Hexagonal YLuCu2Si2 from first principles

This crystal was modelled from LuCuSi (P63/mmc) by making a 2 + 2 superlattice of Lu and Sc (0001) planes, then replacing Sc by Y.

VASP relaxed the cell in PBEsol, with PBE PAW potentials (Si, Cu, Y_sv, Lu), a 500 eV cutoff, Gaussian smearing of 0.1 eV. That geometry also served for r2SCAN (VASP). A copy was also relaxed with the machine-learned potential PET-OMat-S.

Computing times, on virtual CPUs of a shared Intel Xeon server
Method | k-points | One run
PBEsol (VASP) | 9×9×2 | 2.1 min on 8 CPUs
r2SCAN (VASP) | 9×9×2 | 8.2 min on 6 CPUs
PET-OMat-S | n/a | under 1 s on 1 CPU
One run is the wall time to compute the 12-atom cell from scratch, at fixed geometry with those k-points, plus any analysis of its bands, orbitals and charges, which differs between methods.

The density of states is a broadened average over interpolated bands, and can be 20% or more from the value at the Fermi level itself.

data_YLuCu2Si2
_symmetry_space_group_name_H-M 'P-6m2'
_symmetry_Int_Tables_number 187
_cell_length_a 4.085
_cell_length_b 4.085
_cell_length_c 14.501
_cell_angle_alpha 90
_cell_angle_beta 90
_cell_angle_gamma 120
loop_
_atom_site_label
_atom_site_fract_x
_atom_site_fract_y
_atom_site_fract_z
Si1 0.3333 0.6667 0.2569
Si2 0.6667 0.3333 0
Si3 0.6667 0.3333 0.5
Cu1 0.3333 0.6667 0
Cu2 0.3333 0.6667 0.5
Cu3 0.6667 0.3333 0.2624
Y1 0 0 0.1289
Lu1 0 0 0.3788

At 0 K, PET-OMat-S finds a vibration that is very soft or unstable.

Method | Formation energy (eV/atom) | Volume per atom (Å³) | Bulk modulus (GPa) | Density of states within 0.4 eV of E_F (states/eV per atom)
PBEsol | −0.698 | 17.47 | n/a | 0.40
PET-OMat-S | −0.669 | 18.01 | 95 | n/a
r2SCAN | n/a | n/a | n/a | 0.34

It has no band gap in PBEsol.